Relaxed structures: TiSnS4

A uniaxial stress strained TiSnS4 along [11-20]. Positive strain is tensile. The atoms and the rest of the lattice relaxed, so that the only stress is the imposed one.

TiSnS4 (P3m1), -0.75% uniaxial strain along [11-20], relaxed in PBE+D3(BJ) (VASP):
{"group": "Cm", "cell": {"a": 6.123, "b": 3.503, "c": 11.499, "beta": 90.02}, "sites": [["S", "2a", 0.0014, 0, 0.0102], ["S", "2a", 0.1667, 0.5, 0.7442], ["S", "2a", 0.3328, 0, 0.2545], ["S", "2a", 0.4987, 0.5, 0.4915], ["Sn", "2a", 0.334, 0, 0.8771], ["Ti", "2a", 0.1664, 0.5, 0.3726]]}

TiSnS4 (P3m1), -1.5% uniaxial strain along [11-20], relaxed in PBE+D3(BJ) (VASP):
{"group": "Cm", "cell": {"a": 6.133, "b": 3.477, "c": 11.518, "beta": 90.03}, "sites": [["S", "2a", 0.0027, 0, 0.0103], ["S", "2a", 0.1667, 0.5, 0.7441], ["S", "2a", 0.3323, 0, 0.2543], ["S", "2a", 0.4975, 0.5, 0.4917], ["Sn", "2a", 0.3347, 0, 0.8771], ["Ti", "2a", 0.1661, 0.5, 0.3726]]}

TiSnS4 (P3m1), -2.25% uniaxial strain along [11-20], relaxed in PBE+D3(BJ) (VASP):
{"group": "Cm", "cell": {"a": 6.143, "b": 3.45, "c": 11.535, "beta": 90.04}, "sites": [["S", "2a", 0.0042, 0, 0.0104], ["S", "2a", 0.1667, 0.5, 0.744], ["S", "2a", 0.3317, 0, 0.254], ["S", "2a", 0.496, 0.5, 0.4919], ["Sn", "2a", 0.3354, 0, 0.8771], ["Ti", "2a", 0.1659, 0.5, 0.3726]]}

TiSnS4 (P3m1), -2.25% uniaxial strain along [11-20], other dimensions held, relaxed in PBE+D3(BJ) (VASP):
{"group": "Cm", "cell": {"a": 6.113, "b": 3.45, "c": 11.479, "beta": 90.0}, "sites": [["S", "2a", 0.0036, 0, 0.0113], ["S", "2a", 0.167, 0.5, 0.7433], ["S", "2a", 0.332, 0, 0.2532], ["S", "2a", 0.4964, 0.5, 0.4926], ["Sn", "2a", 0.3353, 0, 0.8771], ["Ti", "2a", 0.1656, 0.5, 0.3725]]}
